Relaxed structures: Sc2SnSe4

In Sc2SnSe4, a fraction x of the Se atoms was replaced by S. Every composition used one cell of 7 atoms with 4 of these sites, and the atoms and the lattice relaxed.

Sc2SnSe4 (C2/m), relaxed in LDA (VASP):
{"group": "C2/m", "cell": {"a": 15.084, "b": 3.849, "c": 6.591, "beta": 114.12}, "sites": [["Sc", "4i", 0.2384, 0.5, 0.7248], ["Se", "4i", 0.1348, 0, 0.4685], ["Se", "4i", 0.1459, 0.5, 0.991], ["Sn", "2a", 0, 0, 0]]}

Sc2SnSe4 (C2/m), relaxed in SOGGA (VASP):
{"group": "C2/m", "cell": {"a": 15.21, "b": 3.863, "c": 6.63, "beta": 114.25}, "sites": [["Sc", "4i", 0.2393, 0.5, 0.7252], ["Se", "4i", 0.1348, 0, 0.4679], ["Se", "4i", 0.1454, 0.5, 0.9893], ["Sn", "2a", 0, 0, 0]]}

Sc2SnSe4 (C2/m), relaxed in r2SCAN+SOC (our DFT code):
{"group": "C2/m", "cell": {"a": 15.364, "b": 3.937, "c": 6.744, "beta": 114.33}, "sites": [["Sc", "4i", 0.2376, 0.5, 0.7245], ["Se", "4i", 0.1367, 0, 0.4679], ["Se", "4i", 0.1465, 0.5, 0.9922], ["Sn", "2a", 0, 0, 0]]}

Sc2SnSe4 (C2/m), relaxed in HSE06 (our DFT code):
{"group": "C2/m", "cell": {"a": 15.415, "b": 3.933, "c": 6.736, "beta": 114.19}, "sites": [["Sc", "4i", 0.2383, 0.5, 0.7246], ["Se", "4i", 0.1374, 0, 0.4681], ["Se", "4i", 0.1473, 0.5, 0.9936], ["Sn", "2a", 0, 0, 0]]}

Sc2SnSe4 (C2/m), relaxed in HISS (our DFT code):
{"group": "C2/m", "cell": {"a": 15.374, "b": 3.933, "c": 6.73, "beta": 114.21}, "sites": [["Sc", "4i", 0.2377, 0.5, 0.7246], ["Se", "4i", 0.1376, 0, 0.4676], ["Se", "4i", 0.1475, 0.5, 0.9946], ["Sn", "2a", 0, 0, 0]]}

Sc2SnSe4 (C2/m), relaxed in AM05 (SIESTA):
{"group": "C2/m", "cell": {"a": 15.369, "b": 3.897, "c": 6.681, "beta": 114.01}, "sites": [["Sc", "4i", 0.2387, 0.5, 0.7239], ["Se", "4i", 0.1367, 0, 0.4695], ["Se", "4i", 0.1475, 0.5, 0.9927], ["Sn", "2a", 0, 0, 0]]}

Sc2SnSe3S (Cm), relaxed in PBEsol (our DFT code):
{"group": "Cm", "cell": {"a": 15.32, "b": 3.848, "c": 6.599, "beta": 115.45}, "sites": [["S", "2a", 0.1461, 0, 0.468], ["Sc", "2a", 0.2352, 0.5, 0.716], ["Sc", "2a", 0.2593, 0, 0.2741], ["Se", "2a", 0.142, 0.5, 0.9807], ["Se", "2a", 0.353, 0, 0.0134], ["Se", "2a", 0.3657, 0.5, 0.5371], ["Sn", "2a", 0.4987, 0.5, 0.0107]]}

Sc2SnSe3S (Cm), relaxed in r2SCAN+SOC (our DFT code):
{"group": "Cm", "cell": {"a": 15.431, "b": 3.901, "c": 6.681, "beta": 115.38}, "sites": [["S", "2a", 0.3528, 0.5, 0.5307], ["Sc", "2a", 0.24, 0.5, 0.7252], ["Sc", "2a", 0.2658, 0, 0.2843], ["Se", "2a", 0.1349, 0, 0.4628], ["Se", "2a", 0.1468, 0.5, 0.9876], ["Se", "2a", 0.3565, 0, 0.0159], ["Sn", "2a", 0.0031, 0, 0.9934]]}

Sc2SnSe3S (Cm), relaxed in HSE06 (our DFT code):
{"group": "Cm", "cell": {"a": 15.484, "b": 3.897, "c": 6.674, "beta": 115.23}, "sites": [["S", "2a", 0.1481, 0, 0.47], ["Sc", "2a", 0.2348, 0.5, 0.7157], ["Sc", "2a", 0.2593, 0, 0.2747], ["Se", "2a", 0.1446, 0.5, 0.986], ["Se", "2a", 0.3527, 0, 0.0113], ["Se", "2a", 0.3644, 0.5, 0.537], ["Sn", "2a", 0.4962, 0.5, 0.0052]]}

Sc2SnSe2S2 (Cm), relaxed in PBEsol (our DFT code):
{"group": "Cm", "cell": {"a": 14.947, "b": 3.802, "c": 6.495, "beta": 114.1}, "sites": [["S", "2a", 0.1557, 0.5, 0.0046], ["S", "2a", 0.3537, 0.5, 0.5295], ["Sc", "2a", 0.2366, 0.5, 0.7296], ["Sc", "2a", 0.2617, 0, 0.2788], ["Se", "2a", 0.1279, 0, 0.4646], ["Se", "2a", 0.3622, 0, 0.018], ["Sn", "2a", 0.0022, 0, 0.9748]]}

Sc2SnSe2S2 (Cm), relaxed in LDA (VASP):
{"group": "Cm", "cell": {"a": 14.786, "b": 3.77, "c": 6.429, "beta": 113.93}, "sites": [["S", "2a", 0.1551, 0.5, 0.0051], ["S", "2a", 0.3545, 0.5, 0.5291], ["Sc", "2a", 0.2364, 0.5, 0.7296], ["Sc", "2a", 0.2621, 0, 0.2791], ["Se", "2a", 0.1269, 0, 0.4651], ["Se", "2a", 0.362, 0, 0.0173], ["Sn", "2a", 0.0029, 0, 0.9746]]}

Sc2SnSe2S2 (Cm), relaxed in SOGGA (VASP):
{"group": "Cm", "cell": {"a": 14.903, "b": 3.784, "c": 6.469, "beta": 114.08}, "sites": [["S", "2a", 0.1549, 0.5, 0.0039], ["S", "2a", 0.3544, 0.5, 0.5298], ["Sc", "2a", 0.2371, 0.5, 0.73], ["Sc", "2a", 0.2613, 0, 0.2788], ["Se", "2a", 0.1269, 0, 0.4641], ["Se", "2a", 0.3627, 0, 0.0189], ["Sn", "2a", 0.0026, 0, 0.9746]]}

Sc2SnSe2S2 (Cm), relaxed in r2SCAN+SOC (our DFT code):
{"group": "Cm", "cell": {"a": 15.107, "b": 3.853, "c": 6.578, "beta": 114.14}, "sites": [["S", "2a", 0.1584, 0.5, 0.0074], ["S", "2a", 0.3529, 0.5, 0.5304], ["Sc", "2a", 0.2354, 0.5, 0.7283], ["Sc", "2a", 0.2618, 0, 0.278], ["Se", "2a", 0.1298, 0, 0.4658], ["Se", "2a", 0.3633, 0, 0.0183], ["Sn", "2a", 0.4985, 0.5, 0.9719]]}

Sc2SnSe2S2 (Cm), relaxed in HSE06 (our DFT code):
{"group": "Cm", "cell": {"a": 15.162, "b": 3.849, "c": 6.573, "beta": 114.1}, "sites": [["S", "2a", 0.1478, 0, 0.4694], ["S", "2a", 0.3408, 0, 0.9918], ["Sc", "2a", 0.2389, 0.5, 0.7222], ["Sc", "2a", 0.2639, 0, 0.2714], ["Se", "2a", 0.1374, 0.5, 0.9829], ["Se", "2a", 0.3694, 0.5, 0.5343], ["Sn", "2a", 0.0018, 0, 0.028]]}

Sc2SnSe2S2 (Cm), relaxed in HISS (our DFT code):
{"group": "Cm", "cell": {"a": 15.189, "b": 3.848, "c": 6.568, "beta": 114.07}, "sites": [["S", "2a", 0.162, 0.5, 0.0112], ["S", "2a", 0.352, 0.5, 0.5324], ["Sc", "2a", 0.2352, 0.5, 0.728], ["Sc", "2a", 0.2608, 0, 0.2769], ["Se", "2a", 0.1317, 0, 0.4664], ["Se", "2a", 0.364, 0, 0.0181], ["Sn", "2a", 0.4943, 0.5, 0.9669]]}

Sc2SnSe2S2 (Cm), relaxed in AM05 (SIESTA):
{"group": "Cm", "cell": {"a": 15.019, "b": 3.816, "c": 6.51, "beta": 113.69}, "sites": [["S", "2a", 0.1472, 0, 0.4718], ["S", "2a", 0.3429, 0, 0.992], ["Sc", "2a", 0.2377, 0.5, 0.7192], ["Sc", "2a", 0.2637, 0, 0.2716], ["Se", "2a", 0.1399, 0.5, 0.9859], ["Se", "2a", 0.3718, 0.5, 0.5339], ["Sn", "2a", 0.4968, 0.5, 0.0256]]}

Sc2SnSeS3 (Cm), relaxed in PBEsol (our DFT code):
{"group": "Cm", "cell": {"a": 15.04, "b": 3.77, "c": 6.457, "beta": 115.2}, "sites": [["S", "2a", 0.1396, 0, 0.8153], ["S", "2a", 0.152, 0.5, 0.3104], ["S", "2a", 0.3544, 0.5, 0.1741], ["Sc", "2a", 0.2333, 0.5, 0.7454], ["Sc", "2a", 0.2595, 0, 0.2422], ["Se", "2a", 0.3614, 0, 0.6985], ["Sn", "2a", 0.4998, 0.5, 0.0141]]}

Sc2SnSeS3 (Cm), relaxed in r2SCAN+SOC (our DFT code):
{"group": "Cm", "cell": {"a": 15.269, "b": 3.82, "c": 6.535, "beta": 115.14}, "sites": [["S", "2a", 0.1421, 0, 0.8164], ["S", "2a", 0.1569, 0.5, 0.3156], ["S", "2a", 0.3536, 0.5, 0.1722], ["Sc", "2a", 0.2327, 0.5, 0.7448], ["Sc", "2a", 0.2582, 0, 0.2413], ["Se", "2a", 0.3638, 0, 0.7004], ["Sn", "2a", 0.4928, 0.5, 0.0093]]}

Sc2SnSeS3 (Cm), relaxed in HSE06 (our DFT code):
{"group": "Cm", "cell": {"a": 15.326, "b": 3.816, "c": 6.529, "beta": 114.96}, "sites": [["S", "2a", 0.1433, 0, 0.818], ["S", "2a", 0.1581, 0.5, 0.3165], ["S", "2a", 0.3529, 0.5, 0.1707], ["Sc", "2a", 0.2333, 0.5, 0.7458], ["Sc", "2a", 0.2575, 0, 0.2401], ["Se", "2a", 0.3632, 0, 0.7004], ["Sn", "2a", 0.4917, 0.5, 0.0085]]}

Sc2SnS4 (C2/m), relaxed in PBEsol (our DFT code):
{"group": "C2/m", "cell": {"a": 14.7, "b": 3.725, "c": 6.382, "beta": 114.2}, "sites": [["S", "4i", 0.1393, 0, 0.4658], ["S", "4i", 0.1483, 0.5, 0.9968], ["Sc", "4i", 0.2354, 0.5, 0.7251], ["Sn", "2a", 0, 0, 0]]}

Sc2SnS4 (C2/m), relaxed in LDA (VASP):
{"group": "C2/m", "cell": {"a": 14.547, "b": 3.693, "c": 6.32, "beta": 114.06}, "sites": [["S", "4i", 0.1384, 0, 0.4661], ["S", "4i", 0.1481, 0.5, 0.9972], ["Sc", "4i", 0.2351, 0.5, 0.7251], ["Sn", "2a", 0, 0, 0]]}

Sc2SnS4 (C2/m), relaxed in SOGGA (VASP):
{"group": "C2/m", "cell": {"a": 14.66, "b": 3.708, "c": 6.36, "beta": 114.21}, "sites": [["S", "4i", 0.1385, 0, 0.4651], ["S", "4i", 0.1477, 0.5, 0.9961], ["Sc", "4i", 0.2357, 0.5, 0.7254], ["Sn", "2a", 0, 0, 0]]}

Sc2SnS4 (C2/m), relaxed in r2SCAN+SOC (our DFT code):
{"group": "C2/m", "cell": {"a": 14.814, "b": 3.775, "c": 6.454, "beta": 114.23}, "sites": [["S", "4i", 0.14, 0, 0.4667], ["S", "4i", 0.1487, 0.5, 0.9974], ["Sc", "4i", 0.2348, 0.5, 0.7248], ["Sn", "2a", 0, 0, 0]]}

Sc2SnS4 (C2/m), relaxed in HSE06 (our DFT code):
{"group": "C2/m", "cell": {"a": 14.867, "b": 3.772, "c": 6.445, "beta": 114.13}, "sites": [["S", "4i", 0.1409, 0, 0.4669], ["S", "4i", 0.1495, 0.5, 0.9986], ["Sc", "4i", 0.2355, 0.5, 0.7251], ["Sn", "2a", 0, 0, 0]]}

Sc2SnS4 (C2/m), relaxed in HISS (our DFT code):
{"group": "C2/m", "cell": {"a": 14.835, "b": 3.771, "c": 6.438, "beta": 114.13}, "sites": [["S", "4i", 0.1411, 0, 0.4666], ["S", "4i", 0.1497, 0.5, 0.9995], ["Sc", "4i", 0.2352, 0.5, 0.725], ["Sn", "2a", 0, 0, 0]]}
